Magnetic moments of DyMn4Sb12 (Im-3)

The starting structure is that of NdFe4Sb12 (Im-3), with Nd replaced by Dy, and Fe replaced by Mn.

Method
VASP relaxed the atoms and the lattice in PBE, with PBE PAW potentials (Mn_pv, Sb, Dy_3), a 520 eV cutoff, Gaussian smearing of 0.1 eV and 4×4×4 k-points along the computed cell's own vectors. The spins are collinear and spin–orbit coupling is left out, so no moment has an orbital part. An atom's moment is the part within a sphere round it, so the atoms' moments needn't add up to the cell's. In a test, such moments on V to Ni lay typically 0.2 to 0.4 μB from measured ordered moments. In a test, a search of spin orders like the one below ended with antiparallel spins for three in four known antiferromagnets, and with parallel ones for seven in eight ferromagnets.

Computing times, on virtual CPUs of a shared server
Method | k-points | Work | Runs | Total CPU time
PBE (VASP) | 4×4×4 | 1 cell of 17 atoms, relaxed | 4 | 80 min
A total includes any relaxation, mostly from another method's geometry, and further runs for band edges, spin states, other properties or references, whose cells and meshes can differ.

The 4f electrons of Dy are frozen in the core, as in Dy³⁺, so no computed moment includes theirs. By Hund's rules the free ion has 10 μB, from spin and orbit together, and a crystal's field can lower that. The PBE formation energy is against the pure elements, each relaxed by the same method, and has no fitted corrections. In a test on known compounds, such values lay typically 0.05 eV per atom from measured enthalpies, and over 0.18 in one case of ten. It doesn't show whether the crystal is stable against other compounds.

Results
Net spin moment of the 17-atom cell, without the 4f electrons of Dy: PBE gives 5.56 μB
Formation energy: PBE gives −0.089 eV/atom
Volume: PBE gives 23.80 Å³ per atom

In PBE the state given has parallel spins, and no gap or one of under 0.1 eV. Its spins started with sizes of 4 μB on Mn. The crystal was first relaxed from a start with parallel spins, and two other patterns of signs were then tried at that geometry. The first state is the one given. The nearest other had antiparallel spins that don't cancel, with a net moment of 3.26 μB for this cell, and lay 11 meV per atom of Mn above it. An order that wasn't tried may lie lower. The relaxation kept the symmetry of the atoms and their starting spins. Any distortions of under 0.02 Å were then averaged out.

Structure
The crystal is cubic, Im-3 (No. 204), with a = 9.318 Å. These and the sites are of the conventional cell, and the computed one has 17 atoms.

Element | Site | Position | Spin moment in PBE, without the 4f electrons of Dy (μB)
Mn | 8c | 1/4, 1/4, 1/4 | 1.78
Sb | 24g | 0, 0.3316, 0.1590 | −0.07
Dy | 2a | 0, 0, 0 | −0.23